Relaxed structures: In5NP3As

A uniaxial stress strained In5NP3As along [100]. Positive strain is tensile. Indices refer to the conventional cell of the ordered crystal (Imm2). On the tetragonal axes of the simpler crystal in which P and As aren't told apart, [100] is of the type <100>. The atoms and the rest of the lattice relaxed, so that the only stress is the imposed one.

In5NP3As (Imm2), relaxed in HISS+SOC:
{"group": "Imm2", "cell": {"a": 4.054, "b": 4.054, "c": 28.29}, "sites": [["As", "2b", 0, 0.5, 0.7537], ["In", "2a", 0, 0, 0.1973], ["In", "2a", 0, 0, 0.4153], ["In", "2a", 0, 0, 0.5912], ["In", "2a", 0, 0, 0.8102], ["In", "2a", 0, 0, 0.9862], ["N", "2b", 0, 0.5, 0.9507], ["P", "2b", 0, 0.5, 0.1443], ["P", "2b", 0, 0.5, 0.3627], ["P", "2b", 0, 0.5, 0.5386]]}

In5NP3As (Imm2), -1% uniaxial strain along [100], relaxed in r2SCAN:
{"group": "Imm2", "cell": {"a": 4.054, "b": 4.095, "c": 28.615}, "sites": [["As", "2b", 0, 0.5, 0.7465], ["In", "2a", 0, 0, 0.0136], ["In", "2a", 0, 0, 0.1898], ["In", "2a", 0, 0, 0.4086], ["In", "2a", 0, 0, 0.5847], ["In", "2a", 0, 0, 0.8025], ["N", "2b", 0, 0.5, 0.5494], ["P", "2b", 0, 0.5, 0.1376], ["P", "2b", 0, 0.5, 0.3558], ["P", "2b", 0, 0.5, 0.9614]]}

In5NP3As (Imm2), -1% uniaxial strain along [100], relaxed in PBEsol:
{"group": "Imm2", "cell": {"a": 4.036, "b": 4.079, "c": 28.508}, "sites": [["As", "2b", 0, 0.5, 0.7466], ["In", "2a", 0, 0, 0.0135], ["In", "2a", 0, 0, 0.1897], ["In", "2a", 0, 0, 0.4086], ["In", "2a", 0, 0, 0.5846], ["In", "2a", 0, 0, 0.8027], ["N", "2b", 0, 0.5, 0.5494], ["P", "2b", 0, 0.5, 0.1376], ["P", "2b", 0, 0.5, 0.3559], ["P", "2b", 0, 0.5, 0.9614]]}

In5NP3As (Imm2), -1% uniaxial strain along [100], relaxed in r2SCAN+D3(BJ):
{"group": "Imm2", "cell": {"a": 4.038, "b": 4.079, "c": 28.47}, "sites": [["As", "2a", 0, 0, 0.7465], ["In", "2b", 0, 0.5, 0.0137], ["In", "2b", 0, 0.5, 0.1897], ["In", "2b", 0, 0.5, 0.4086], ["In", "2b", 0, 0.5, 0.5846], ["In", "2b", 0, 0.5, 0.8025], ["N", "2a", 0, 0, 0.5494], ["P", "2a", 0, 0, 0.1375], ["P", "2a", 0, 0, 0.3559], ["P", "2a", 0, 0, 0.9615]]}

In5NP3As (Imm2), -1% uniaxial strain along [100], relaxed in HISS+SOC:
{"group": "Imm2", "cell": {"a": 4.014, "b": 4.054, "c": 28.451}, "sites": [["As", "2a", 0, 0, 0.7465], ["In", "2b", 0, 0.5, 0.0135], ["In", "2b", 0, 0.5, 0.1898], ["In", "2b", 0, 0.5, 0.4085], ["In", "2b", 0, 0.5, 0.5848], ["In", "2b", 0, 0.5, 0.8025], ["N", "2a", 0, 0, 0.5494], ["P", "2a", 0, 0, 0.1376], ["P", "2a", 0, 0, 0.3558], ["P", "2a", 0, 0, 0.9614]]}

In5NP3As (Imm2), -2% uniaxial strain along [100], relaxed in r2SCAN:
{"group": "Imm2", "cell": {"a": 4.013, "b": 4.095, "c": 28.782}, "sites": [["As", "2a", 0, 0, 0.7468], ["In", "2b", 0, 0.5, 0.0132], ["In", "2b", 0, 0.5, 0.1897], ["In", "2b", 0, 0.5, 0.4083], ["In", "2b", 0, 0.5, 0.5847], ["In", "2b", 0, 0.5, 0.8023], ["N", "2a", 0, 0, 0.5495], ["P", "2a", 0, 0, 0.138], ["P", "2a", 0, 0, 0.356], ["P", "2a", 0, 0, 0.9615]]}

In5NP3As (Imm2), -2% uniaxial strain along [100], relaxed in PBEsol:
{"group": "Imm2", "cell": {"a": 3.996, "b": 4.08, "c": 28.676}, "sites": [["As", "2b", 0, 0.5, 0.7468], ["In", "2a", 0, 0, 0.0132], ["In", "2a", 0, 0, 0.1896], ["In", "2a", 0, 0, 0.4083], ["In", "2a", 0, 0, 0.5847], ["In", "2a", 0, 0, 0.8025], ["N", "2b", 0, 0.5, 0.5495], ["P", "2b", 0, 0.5, 0.138], ["P", "2b", 0, 0.5, 0.356], ["P", "2b", 0, 0.5, 0.9614]]}

In5NP3As (Imm2), -2% uniaxial strain along [100], relaxed in r2SCAN+D3(BJ):
{"group": "Imm2", "cell": {"a": 3.997, "b": 4.079, "c": 28.641}, "sites": [["As", "2b", 0, 0.5, 0.7468], ["In", "2a", 0, 0, 0.0133], ["In", "2a", 0, 0, 0.1896], ["In", "2a", 0, 0, 0.4083], ["In", "2a", 0, 0, 0.5846], ["In", "2a", 0, 0, 0.8023], ["N", "2b", 0, 0.5, 0.5496], ["P", "2b", 0, 0.5, 0.1379], ["P", "2b", 0, 0.5, 0.356], ["P", "2b", 0, 0.5, 0.9615]]}

In5NP3As (Imm2), -2% uniaxial strain along [100], relaxed in HISS+SOC:
{"group": "Imm2", "cell": {"a": 3.973, "b": 4.055, "c": 28.611}, "sites": [["As", "2b", 0, 0.5, 0.7468], ["In", "2a", 0, 0, 0.0132], ["In", "2a", 0, 0, 0.1897], ["In", "2a", 0, 0, 0.4082], ["In", "2a", 0, 0, 0.5848], ["In", "2a", 0, 0, 0.8023], ["N", "2b", 0, 0.5, 0.5495], ["P", "2b", 0, 0.5, 0.138], ["P", "2b", 0, 0.5, 0.3559], ["P", "2b", 0, 0.5, 0.9614]]}

In5NP3As (Imm2), -3% uniaxial strain along [100], relaxed in r2SCAN:
{"group": "Imm2", "cell": {"a": 3.972, "b": 4.096, "c": 28.958}, "sites": [["As", "2b", 0, 0.5, 0.747], ["In", "2a", 0, 0, 0.0129], ["In", "2a", 0, 0, 0.1896], ["In", "2a", 0, 0, 0.408], ["In", "2a", 0, 0, 0.5847], ["In", "2a", 0, 0, 0.8021], ["N", "2b", 0, 0.5, 0.5497], ["P", "2b", 0, 0.5, 0.1384], ["P", "2b", 0, 0.5, 0.3561], ["P", "2b", 0, 0.5, 0.9615]]}

In5NP3As (Imm2), -3% uniaxial strain along [100], relaxed in PBEsol:
{"group": "Imm2", "cell": {"a": 3.955, "b": 4.081, "c": 28.849}, "sites": [["As", "2a", 0, 0, 0.7471], ["In", "2b", 0, 0.5, 0.0129], ["In", "2b", 0, 0.5, 0.1895], ["In", "2b", 0, 0.5, 0.4079], ["In", "2b", 0, 0.5, 0.5847], ["In", "2b", 0, 0.5, 0.8023], ["N", "2a", 0, 0, 0.5496], ["P", "2a", 0, 0, 0.1384], ["P", "2a", 0, 0, 0.3562], ["P", "2a", 0, 0, 0.9615]]}

In5NP3As (Imm2), -3% uniaxial strain along [100], relaxed in r2SCAN+D3(BJ):
{"group": "Imm2", "cell": {"a": 3.956, "b": 4.08, "c": 28.813}, "sites": [["As", "2a", 0, 0, 0.747], ["In", "2b", 0, 0.5, 0.013], ["In", "2b", 0, 0.5, 0.1896], ["In", "2b", 0, 0.5, 0.408], ["In", "2b", 0, 0.5, 0.5847], ["In", "2b", 0, 0.5, 0.8021], ["N", "2a", 0, 0, 0.5497], ["P", "2a", 0, 0, 0.1383], ["P", "2a", 0, 0, 0.3561], ["P", "2a", 0, 0, 0.9616]]}

In5NP3As (Imm2), -3% uniaxial strain along [100], relaxed in HISS+SOC:
{"group": "Imm2", "cell": {"a": 3.933, "b": 4.056, "c": 28.765}, "sites": [["As", "2b", 0, 0.5, 0.747], ["In", "2a", 0, 0, 0.0129], ["In", "2a", 0, 0, 0.1897], ["In", "2a", 0, 0, 0.4079], ["In", "2a", 0, 0, 0.5848], ["In", "2a", 0, 0, 0.8021], ["N", "2b", 0, 0.5, 0.5496], ["P", "2b", 0, 0.5, 0.1383], ["P", "2b", 0, 0.5, 0.356], ["P", "2b", 0, 0.5, 0.9615]]}

In5NP3As (Imm2), -3% uniaxial strain along [100], other dimensions held, relaxed in r2SCAN:
{"group": "Imm2", "cell": {"a": 3.972, "b": 4.094, "c": 28.446}, "sites": [["As", "2a", 0, 0, 0.7469], ["In", "2b", 0, 0.5, 0.0133], ["In", "2b", 0, 0.5, 0.1894], ["In", "2b", 0, 0.5, 0.4082], ["In", "2b", 0, 0.5, 0.5843], ["In", "2b", 0, 0.5, 0.8021], ["N", "2a", 0, 0, 0.5497], ["P", "2a", 0, 0, 0.138], ["P", "2a", 0, 0, 0.3562], ["P", "2a", 0, 0, 0.9619]]}

In5NP3As (Imm2), -3% uniaxial strain along [100], other dimensions held, relaxed in PBEsol:
{"group": "Imm2", "cell": {"a": 3.955, "b": 4.078, "c": 28.34}, "sites": [["As", "2b", 0, 0.5, 0.747], ["In", "2a", 0, 0, 0.0133], ["In", "2a", 0, 0, 0.1892], ["In", "2a", 0, 0, 0.4082], ["In", "2a", 0, 0, 0.5842], ["In", "2a", 0, 0, 0.8022], ["N", "2b", 0, 0.5, 0.5497], ["P", "2b", 0, 0.5, 0.1381], ["P", "2b", 0, 0.5, 0.3563], ["P", "2b", 0, 0.5, 0.9618]]}

In5NP3As (Imm2), -3% uniaxial strain along [100], other dimensions held, relaxed in r2SCAN+D3(BJ):
{"group": "Imm2", "cell": {"a": 3.956, "b": 4.078, "c": 28.296}, "sites": [["As", "2b", 0, 0.5, 0.7469], ["In", "2a", 0, 0, 0.0134], ["In", "2a", 0, 0, 0.1893], ["In", "2a", 0, 0, 0.4082], ["In", "2a", 0, 0, 0.5842], ["In", "2a", 0, 0, 0.8021], ["N", "2b", 0, 0.5, 0.5498], ["P", "2b", 0, 0.5, 0.138], ["P", "2b", 0, 0.5, 0.3563], ["P", "2b", 0, 0.5, 0.9619]]}

In5NP3As (Imm2), -3% uniaxial strain along [100], other dimensions held, relaxed in HISS+SOC:
{"group": "Imm2", "cell": {"a": 3.933, "b": 4.054, "c": 28.291}, "sites": [["As", "2b", 0, 0.5, 0.7469], ["In", "2a", 0, 0, 0.0133], ["In", "2a", 0, 0, 0.1894], ["In", "2a", 0, 0, 0.4081], ["In", "2a", 0, 0, 0.5844], ["In", "2a", 0, 0, 0.8021], ["N", "2b", 0, 0.5, 0.5497], ["P", "2b", 0, 0.5, 0.138], ["P", "2b", 0, 0.5, 0.3562], ["P", "2b", 0, 0.5, 0.9618]]}
